Relaxed structures: InAl7N4P4

The amount of Ge in InAl7N4P4 was varied, by putting it in place of one Al atom (site 7 of 7) in cells of 32 and 16 atoms. In each cell the atoms and the lattice relaxed.

InAl7N4P4 (Cm), relaxed in r2SCAN (VASP):
{"group": "Cm", "cell": {"a": 23.225, "b": 3.542, "c": 6.121, "beta": 103.35}, "sites": [["Al", "2a", 0.0063, 0.5, 0.8904], ["Al", "2a", 0.1144, 0, 0.8369], ["Al", "2a", 0.1381, 0.5, 0.2565], ["Al", "2a", 0.2359, 0, 0.5207], ["Al", "2a", 0.2625, 0.5, 0.1171], ["Al", "2a", 0.3713, 0.5, 0.5034], ["Al", "2a", 0.3765, 0, 0.065], ["In", "2a", 0.4964, 0.5, 0.2986], ["N", "2a", 0.0922, 0.5, 0.9518], ["N", "2a", 0.2219, 0.5, 0.3591], ["N", "2a", 0.3496, 0.5, 0.1827], ["N", "2a", 0.4608, 0, 0.1106], ["P", "2a", 0.1055, 0, 0.4393], ["P", "2a", 0.2187, 0, 0.8932], ["P", "2a", 0.3374, 0, 0.6698], ["P", "2a", 0.4724, 0.5, 0.6649]]}

InAl7N4P4 (Cm), relaxed in PBEsol (VASP):
{"group": "Cm", "cell": {"a": 23.181, "b": 3.542, "c": 6.117, "beta": 103.16}, "sites": [["Al", "2a", 0.1236, 0.5, 0.9328], ["Al", "2a", 0.1288, 0, 0.4962], ["Al", "2a", 0.237, 0, 0.8838], ["Al", "2a", 0.2647, 0.5, 0.4815], ["Al", "2a", 0.3615, 0, 0.7467], ["Al", "2a", 0.3867, 0.5, 0.1632], ["Al", "2a", 0.4938, 0, 0.1081], ["In", "2a", 0.003, 0, 0.7016], ["N", "2a", 0.0392, 0.5, 0.8868], ["N", "2a", 0.15, 0, 0.8176], ["N", "2a", 0.2776, 0, 0.641], ["N", "2a", 0.4081, 0, 0.0496], ["P", "2a", 0.0273, 0, 0.3351], ["P", "2a", 0.163, 0.5, 0.3279], ["P", "2a", 0.2817, 0.5, 0.1075], ["P", "2a", 0.3939, 0.5, 0.5604]]}

Ge substituting for Al (site 7 of 7) in InAl7N4P4 (Cm), 7.14% Ge, relaxed in r2SCAN (VASP):
32
Lattice="-1.7079 -3.5508 5.894 1.7077 -3.5484 -5.8926 10.14 1.7738 5.6999" pbc="T T T"
Al 3.778 -3.525 -3.619
P 2.908 -3.547 -1.391
Al 5.677 -3.548 -0.374
Al 3.256 -5.323 0.047
Al 3.236 -1.776 0.055
N 5.109 -1.776 0.411
Al -0.005 -5.326 0.664
Ge -0.145 -1.78 0.769
N 1.811 -5.325 1.324
Al 8.372 -1.77 1.274
N 1.78 -1.775 1.364
P 10.72 -1.728 1.472
Al 5.52 -5.315 2.298
Al 2.062 -3.573 2.275
Al 5.52 -1.781 2.296
N 7.387 -1.781 2.903
P 4.26 -3.546 3.132
P 4.275 0 3.129
Al 7.735 -3.55 3.894
In 10.59 -1.777 3.932
Al 7.71 0 3.88
P 1.194 -3.554 4.505
N 9.525 -3.55 4.58
N 9.511 -0.002 4.588
Al 3.965 -3.55 5.521
P 6.285 -3.552 5.79
P 6.291 -0.001 5.8
N 3.413 -1.774 6.304
Al 6.661 -1.782 7.167
P 9.009 -1.828 7.366
N 5.679 -1.768 8.797
In 8.877 -1.777 9.823

Ge substituting for Al (site 7 of 7) in InAl7N4P4 (Cm), 7.14% Ge, relaxed in PBEsol (VASP):
32
Lattice="-1.7218 -3.553 5.8818 1.7221 -3.5514 -5.8807 10.1176 1.7747 5.6576" pbc="T T T"
Al 3.765 -3.53 -3.64
P 2.923 -3.551 -1.397
Al 5.657 -3.551 -0.375
Al 3.26 -5.328 0.056
Al 3.229 -1.778 0.066
N 5.11 -1.777 0.404
Al 0.009 -5.329 0.643
Ge -0.158 -1.777 0.778
Al 8.356 -1.766 1.248
N 1.807 -5.331 1.314
N 1.748 -1.776 1.346
P 10.709 -1.712 1.439
Al 2.035 -3.575 2.24
Al 5.515 -5.322 2.293
Al 5.518 -1.781 2.289
N 7.384 -1.778 2.887
P 4.24 -3.546 3.114
P 4.254 -0.004 3.115
Al 7.723 -3.553 3.846
Al 7.701 0 3.845
In 10.584 -1.776 3.899
P 1.197 -3.556 4.485
N 9.515 -3.553 4.52
N 9.508 -0.001 4.559
Al 3.929 -3.555 5.505
P 6.259 -3.557 5.734
P 6.269 0 5.757
N 3.406 -1.776 6.286
Al 6.628 -1.789 7.127
P 8.985 -1.843 7.317
N 5.661 -1.776 8.769
In 8.859 -1.779 9.776

Ge substituting for Al (site 7 of 7) in InAl7N4P4 (Cm), 14.3% Ge, relaxed in r2SCAN (VASP):
16
Lattice="0 3.501 0 -1.5942 0 5.9318 10.4051 -1.7505 6.0095" pbc="T T T"
Ge -0.004 1.75 0.61
N 2.002 1.75 1.651
Al 2.216 0 2.534
P 4.417 0 3.343
P 1.225 0 4.706
Al 4.202 0 5.718
P 6.517 0 5.975
Al 1.688 1.75 6.163
N 3.583 1.75 6.482
Al 6.924 1.75 7.363
P 9.278 1.75 7.603
Al 4.032 1.75 8.376
N 5.901 1.75 8.959
Al 6.264 0 9.936
In 9.215 1.75 10.076
N 8.056 0 10.583

Ge substituting for Al (site 7 of 7) in InAl7N4P4 (Cm), 14.3% Ge, relaxed in PBEsol (VASP):
16
Lattice="0 3.5047 0 -1.629 0 5.9253 10.3437 -1.7524 5.9253" pbc="T T T"
Ge -0.012 1.752 0.625
N 1.93 1.752 1.588
Al 2.16 0 2.476
P 4.37 0 3.286
P 1.221 0 4.673
Al 4.135 0 5.67
P 6.462 0 5.901
Al 1.651 1.752 6.14
N 3.544 1.752 6.442
Al 6.859 1.752 7.305
P 9.213 1.752 7.544
Al 3.982 1.752 8.332
N 5.844 1.752 8.912
Al 6.202 0 9.869
In 9.145 1.752 10.008
N 8.002 0 10.537
